Relaxed structures: FeSi4

In FeSi4, a fraction x of the Fe atoms was replaced by Mn. Every composition used one cell of 10 atoms with 2 of these sites, and the atoms and the lattice relaxed.

FeSi4 (Fmmm), relaxed in r2SCAN:
{"group": "Fmmm", "cell": {"a": 5.26, "b": 5.261, "c": 10.145}, "sites": [["Fe", "4a", 0, 0, 0], ["Si", "16j", 0.25, 0.25, 0.132]]}

FeSi4 (Fmmm), relaxed in PBEsol:
{"group": "Fmmm", "cell": {"a": 5.238, "b": 5.239, "c": 10.14}, "sites": [["Fe", "4a", 0, 0, 0], ["Si", "16j", 0.25, 0.25, 0.1322]]}

FeSi4 (Fmmm), relaxed in HSE06:
{"group": "Fmmm", "cell": {"a": 5.229, "b": 5.238, "c": 10.127}, "sites": [["Fe", "4a", 0, 0, 0], ["Si", "16j", 0.25, 0.25, 0.1323]]}

FeSi4 (Fmmm), relaxed in HSE12:
{"group": "Fmmm", "cell": {"a": 5.219, "b": 5.227, "c": 10.117}, "sites": [["Fe", "4a", 0, 0, 0], ["Si", "16j", 0.25, 0.25, 0.1324]]}

MnFeSi8 (Cmmm), spin-polarized, relaxed in HSE06 (doubtful):
{"group": "Cmmm", "cell": {"a": 5.301, "b": 10.203, "c": 5.311}, "sites": [["Fe", "2c", 0, 0.5, 0.5], ["Mn", "2a", 0, 0, 0], ["Si", "16r", 0.2473, 0.3661, 0.2546]]}

MnFeSi8 (Cmmm), spin-polarized, relaxed in HSE12 (doubtful):
{"group": "Cmmm", "cell": {"a": 5.3, "b": 10.194, "c": 5.311}, "sites": [["Fe", "2c", 0, 0.5, 0.5], ["Mn", "2a", 0, 0, 0], ["Si", "16r", 0.2469, 0.3659, 0.2548]]}

MnSi4 (I4/mmm), spin-polarized, relaxed in r2SCAN:
{"group": "I4/mmm", "cell": {"a": 3.755, "c": 10.389}, "sites": [["Mn", "2a", 0, 0, 0], ["Si", "8g", 0, 0.5, 0.1353]]}

MnSi4 (started in I4/mmm), spin-polarized, relaxed in PBEsol:
{"group": "Fmmm", "cell": {"a": 5.281, "b": 5.284, "c": 10.266}, "sites": [["Mn", "4a", 0, 0, 0], ["Si", "16j", 0.25, 0.25, 0.1327]]}

MnSi4 (started in I4/mmm), spin-polarized, relaxed in HSE12 (doubtful):
{"group": "Fmmm", "cell": {"a": 5.308, "b": 5.313, "c": 10.479}, "sites": [["Mn", "4a", 0, 0, 0], ["Si", "16j", 0.25, 0.25, 0.1375]]}
